Relaxed structures: BaYCuSe3

Biaxial strain was applied to BaYCuSe3 in the (001) plane. Positive strain is tensile. The atoms and the rest of the lattice relaxed, so that the only stress is the imposed one.

BaYCuSe3 (Cmcm), -1% biaxial strain in the (001) plane, relaxed in r2SCAN:
{"group": "Cmcm", "cell": {"a": 4.127, "b": 13.885, "c": 10.704}, "sites": [["Ba", "4c", 0, 0.2536, 0.75], ["Cu", "4c", 0, 0.4664, 0.25], ["Se", "4c", 0, 0.0672, 0.25], ["Se", "8f", 0, 0.3648, 0.0624], ["Y", "4a", 0, 0, 0]]}

BaYCuSe3 (Cmcm), -1% biaxial strain in the (001) plane, relaxed in PBEsol:
{"group": "Cmcm", "cell": {"a": 4.066, "b": 13.649, "c": 10.555}, "sites": [["Ba", "4c", 0, 0.2535, 0.25], ["Cu", "4c", 0, 0.4664, 0.75], ["Se", "4c", 0, 0.0681, 0.75], ["Se", "8f", 0, 0.3626, 0.5618], ["Y", "4a", 0, 0, 0]]}

BaYCuSe3 (Cmcm), -2% biaxial strain in the (001) plane, relaxed in r2SCAN:
{"group": "Cmcm", "cell": {"a": 4.085, "b": 13.744, "c": 10.759}, "sites": [["Ba", "4c", 0, 0.2537, 0.75], ["Cu", "4c", 0, 0.4648, 0.25], ["Se", "4c", 0, 0.0663, 0.25], ["Se", "8f", 0, 0.3634, 0.0622], ["Y", "4a", 0, 0, 0]]}

BaYCuSe3 (Cmcm), -2% biaxial strain in the (001) plane, relaxed in PBEsol:
{"group": "Cmcm", "cell": {"a": 4.025, "b": 13.511, "c": 10.61}, "sites": [["Ba", "4c", 0, 0.2538, 0.75], ["Cu", "4c", 0, 0.4645, 0.25], ["Se", "4c", 0, 0.067, 0.25], ["Se", "8f", 0, 0.361, 0.0614], ["Y", "4a", 0, 0, 0]]}

BaYCuSe3 (Cmcm), -3% biaxial strain in the (001) plane, relaxed in r2SCAN:
{"group": "Cmcm", "cell": {"a": 4.043, "b": 13.604, "c": 10.817}, "sites": [["Ba", "4c", 0, 0.2539, 0.75], ["Cu", "4c", 0, 0.4632, 0.25], ["Se", "4c", 0, 0.0654, 0.25], ["Se", "8f", 0, 0.3619, 0.062], ["Y", "4a", 0, 0, 0]]}

BaYCuSe3 (Cmcm), -3% biaxial strain in the (001) plane, relaxed in PBEsol:
{"group": "Cmcm", "cell": {"a": 3.983, "b": 13.373, "c": 10.668}, "sites": [["Ba", "4c", 0, 0.254, 0.75], ["Cu", "4c", 0, 0.4626, 0.25], ["Se", "4c", 0, 0.066, 0.25], ["Se", "8f", 0, 0.3594, 0.0611], ["Y", "4a", 0, 0, 0]]}

BaYCuSe3 (Cmcm), -3% biaxial strain in the (001) plane, other dimensions held, relaxed in r2SCAN:
{"group": "Cmcm", "cell": {"a": 4.043, "b": 13.604, "c": 10.651}, "sites": [["Ba", "4c", 0, 0.2544, 0.75], ["Cu", "4c", 0, 0.4635, 0.25], ["Se", "4c", 0, 0.066, 0.25], ["Se", "8f", 0, 0.3615, 0.0607], ["Y", "4a", 0, 0, 0]]}

BaYCuSe3 (Cmcm), -3% biaxial strain in the (001) plane, other dimensions held, relaxed in PBEsol:
{"group": "Cmcm", "cell": {"a": 3.983, "b": 13.373, "c": 10.502}, "sites": [["Ba", "4c", 0, 0.2544, 0.75], ["Cu", "4c", 0, 0.4631, 0.25], ["Se", "4c", 0, 0.0668, 0.25], ["Se", "8f", 0, 0.3591, 0.0598], ["Y", "4a", 0, 0, 0]]}
